PdMg2Zn (P4/mmm)

This crystal was modelled from PdCd2Zn (Pmm2; itself made from AuCd by substitution) by replacing Cd by Mg.

We optimised the atoms and lattice with plane-wave PBEsol in Quantum ESPRESSO, keeping the symmetry. For comparison we relaxed it with the machine-learned potential MACE-MPA-0 and revPBE (GPAW).

Computing times, on virtual CPUs of a shared server
Method | k-points | One run
PBEsol (Quantum ESPRESSO) | 12×8×7 | 2 min on 2 CPUs
revPBE (GPAW) | 12×8×7 | not given
r2SCAN (VASP) | 12×8×7 | not given
MACE-MPA-0 | n/a | under 1 s on 1 CPU
One run is the wall time to compute the 4-atom cell from scratch, at fixed geometry with those k-points, plus any analysis of its bands, orbitals and charges, which differs between methods.

The cell's proportions changed by 25% as it relaxed. A machine-learned potential finds that this structure, once disturbed, distorts and gains at least 6 meV per atom. The density of states is a broadened average over interpolated bands, and can be 20% or more from the value at the Fermi level itself. The Fermi velocity is from interpolated bands, which at times puts it 10 to 20% too low.

The crystal is tetragonal (P4/mmm). Its primitive cell in fractional coordinates:
a, b, c = 3.343, 4.389, 4.389 Å; α, β, γ = 90°, 90°, 90°
Zn 0.5 0.5 0.25
Pd 0.5 0 0.75
Mg 0 0.5 0.75
Mg 0 0 0.25

Property | PBEsol | MACE-MPA-0 | revPBE
Formation energy (eV/atom) | −0.407 | −0.429 | −0.414
Volume per atom (Å³) | 16.10 | 16.74 | 17.28
Bulk modulus (GPa) | n/a | 66 | n/a
Density of states at E_F (states/eV per atom) | 0.29 | n/a | 0.31
Mean Fermi velocity (10⁵ m/s) | 10.6 | n/a | 10.5

It has no band gap in PBEsol.

At 0 K, MACE-MPA-0 finds no imaginary vibration in a supercell of 64 atoms.